Hexagonal HfCrN2 from first principles

This crystal was derived from HfMoN2 (P-6; itself made from TaN by substitution) by replacing Mo by Cr.

PBE: plane-wave DFT (VASP), gave the structure
SevenNet-l3i5: machine-learned potential, relaxed for itself
MS2: meta-GGA DFT (VASP), at the PBE geometry

Computing times, on virtual CPUs of a shared server
Method | k-points | One run
PBE (VASP) | 7×7×6 | 3.5 min on 2 CPUs
MS2 (VASP) | 7×7×6 | 6.6 min on 4 CPUs
SevenNet-l3i5 | n/a | under 1 s on 1 CPU
One run is the wall time to compute the 12-atom cell from scratch, at fixed geometry with those k-points, plus any analysis of its bands, orbitals and charges, which differs between methods.

The properties listed below are for a state with no moment on Cr. The density of states is a broadened average over interpolated bands, and can be 20% or more from the value at the Fermi level itself.

Hexagonal, P-6 (No. 174), with a = 5.145 Å, c = 5.752 Å
N 6l (0.3651, 0.0073, 0.254)
Cr 2g (0, 0, 0.210), 1f (2/3, 1/3, 1/2)
Hf 1c (1/3, 2/3, 0), 1e (2/3, 1/3, 0), 1d (1/3, 2/3, 1/2)

Property | Method and value
Band gap (eV) | PBE gives 0.00, MS2 gives 0.21
Formation energy (eV/atom) | PBE gives −0.992, SevenNet-l3i5 gives −0.944
Volume per atom (Å³) | PBE gives 10.99, SevenNet-l3i5 gives 11.05
Bulk modulus (GPa) | SevenNet-l3i5 gives 207
Density of states within 0.4 eV of E_F (states/eV per atom) | PBE gives 0.46

It has no band gap in PBE, and the states at the Fermi level are mainly Cr d. Local-orbital PBEsol in the program CP2K disagrees on the formation energy, giving −1.259 eV/atom.

At 0 K, SevenNet-l3i5 finds no imaginary vibration in a supercell of 48 atoms.